Relaxed structures: NaAlAsH

In NaAlAsH, every As atom was replaced by Sb or Bi. Each began in the structure of NaAlAsH, and the atoms and the lattice relaxed within its symmetry.

NaAlAsH (P63mc), relaxed in HSE06 (our DFT code):
{"group": "P6_3mc", "cell": {"a": 3.986, "c": 10.897}, "sites": [["Al", "2a", 0, 0, 0.2301], ["As", "2b", "1/3", "2/3", 0.307], ["H", "2a", 0, 0, 0.0777], ["Na", "2b", "1/3", "2/3", 0.9991]]}

NaAlAsH (P63mc), relaxed in vdW-DF-cx (VASP):
{"group": "P6_3mc", "cell": {"a": 3.994, "c": 10.878}, "sites": [["Al", "2a", 0, 0, 0.2296], ["As", "2b", "1/3", "2/3", 0.3088], ["H", "2a", 0, 0, 0.0757], ["Na", "2b", "1/3", "2/3", 0.9998]]}

NaAlAsH (P63mc), relaxed in r2SCAN+D3(BJ) (GPAW):
{"group": "P6_3mc", "cell": {"a": 3.97, "c": 10.642}, "sites": [["Al", "2a", 0, 0, 0.2301], ["As", "2b", "1/3", "2/3", 0.3088], ["H", "2a", 0, 0, 0.0749], ["Na", "2b", "1/3", "2/3", 0.0001]]}

NaAlAsH (P63mc), relaxed in WC (SIESTA):
{"group": "P6_3mc", "cell": {"a": 3.997, "c": 10.831}, "sites": [["Al", "2a", 0, 0, 0.2297], ["As", "2b", "1/3", "2/3", 0.309], ["H", "2a", 0, 0, 0.0745], ["Na", "2b", "1/3", "2/3", 0.0007]]}

NaAlSbH (P63mc), relaxed in PBEsol (our DFT code):
{"group": "P6_3mc", "cell": {"a": 4.284, "c": 11.04}, "sites": [["Al", "2a", 0, 0, 0.2226], ["H", "2a", 0, 0, 0.0719], ["Na", "2b", "1/3", "2/3", 0.0084], ["Sb", "2b", "1/3", "2/3", 0.3111]]}

NaAlSbH (P63mc), relaxed in r2SCAN (our DFT code):
{"group": "P6_3mc", "cell": {"a": 4.305, "c": 11.125}, "sites": [["Al", "2a", 0, 0, 0.2229], ["H", "2a", 0, 0, 0.0748], ["Na", "2b", "1/3", "2/3", 0.007], ["Sb", "2b", "1/3", "2/3", 0.3092]]}

NaAlSbH (P63mc), relaxed in r2SCAN+D3(BJ) (GPAW):
{"group": "P6_3mc", "cell": {"a": 4.279, "c": 10.924}, "sites": [["Al", "2a", 0, 0, 0.2229], ["H", "2a", 0, 0, 0.0725], ["Na", "2b", "1/3", "2/3", 0.0073], ["Sb", "2b", "1/3", "2/3", 0.3111]]}

NaAlBiH (P63mc), relaxed in PBEsol (our DFT code):
{"group": "P6_3mc", "cell": {"a": 4.388, "c": 11.115}, "sites": [["Al", "2a", 0, 0, 0.219], ["Bi", "2b", "1/3", "2/3", 0.3139], ["H", "2a", 0, 0, 0.0691], ["Na", "2b", "1/3", "2/3", 0.0118]]}

NaAlBiH (P63mc), relaxed in r2SCAN (our DFT code):
{"group": "P6_3mc", "cell": {"a": 4.406, "c": 11.21}, "sites": [["Al", "2a", 0, 0, 0.2193], ["Bi", "2b", "1/3", "2/3", 0.3121], ["H", "2a", 0, 0, 0.0722], ["Na", "2b", "1/3", "2/3", 0.0103]]}

NaAlBiH (P63mc), relaxed in vdW-DF-cx (VASP):
{"group": "P6_3mc", "cell": {"a": 4.397, "c": 11.196}, "sites": [["Al", "2a", 0, 0, 0.219], ["Bi", "2b", "1/3", "2/3", 0.3139], ["H", "2a", 0, 0, 0.07], ["Na", "2b", "1/3", "2/3", 0.011]]}

NaAlBiH (P63mc), relaxed in r2SCAN+D3(BJ) (GPAW):
{"group": "P6_3mc", "cell": {"a": 4.381, "c": 11.01}, "sites": [["Al", "2a", 0, 0, 0.2194], ["Bi", "2b", "1/3", "2/3", 0.3142], ["H", "2a", 0, 0, 0.0699], ["Na", "2b", "1/3", "2/3", 0.0104]]}

NaAlBiH (P63mc), relaxed in WC (SIESTA):
{"group": "P6_3mc", "cell": {"a": 4.409, "c": 11.174}, "sites": [["Al", "2a", 0, 0, 0.219], ["Bi", "2b", "1/3", "2/3", 0.3143], ["H", "2a", 0, 0, 0.069], ["Na", "2b", "1/3", "2/3", 0.0116]]}

NaAlSbH (P63mc), held on the lattice of NaAlAsH, relaxed in HSE06 (our DFT code):
{"group": "P6_3mc", "cell": {"a": 3.986, "c": 10.897}, "sites": [["Al", "2a", 0, 0, 0.2179], ["H", "2a", 0, 0, 0.0676], ["Na", "2b", "1/3", "2/3", 0.011], ["Sb", "2b", "1/3", "2/3", 0.3175]]}

NaAlSbH (P63mc), held on the lattice of NaAlAsH, relaxed in PBEsol (our DFT code):
{"group": "P6_3mc", "cell": {"a": 3.976, "c": 10.776}, "sites": [["Al", "2a", 0, 0, 0.2175], ["H", "2a", 0, 0, 0.0642], ["Na", "2b", "1/3", "2/3", 0.0124], ["Sb", "2b", "1/3", "2/3", 0.3198]]}

NaAlSbH (P63mc), held on the lattice of NaAlAsH, relaxed in r2SCAN (our DFT code):
{"group": "P6_3mc", "cell": {"a": 3.985, "c": 10.813}, "sites": [["Al", "2a", 0, 0, 0.2179], ["H", "2a", 0, 0, 0.0668], ["Na", "2b", "1/3", "2/3", 0.011], ["Sb", "2b", "1/3", "2/3", 0.3182]]}

NaAlSbH (P63mc), held on the lattice of NaAlAsH, relaxed in r2SCAN+D3(BJ) (GPAW):
{"group": "P6_3mc", "cell": {"a": 3.97, "c": 10.641}, "sites": [["Al", "2a", 0, 0, 0.2178], ["H", "2a", 0, 0, 0.0647], ["Na", "2b", "1/3", "2/3", 0.0118], ["Sb", "2b", "1/3", "2/3", 0.3196]]}
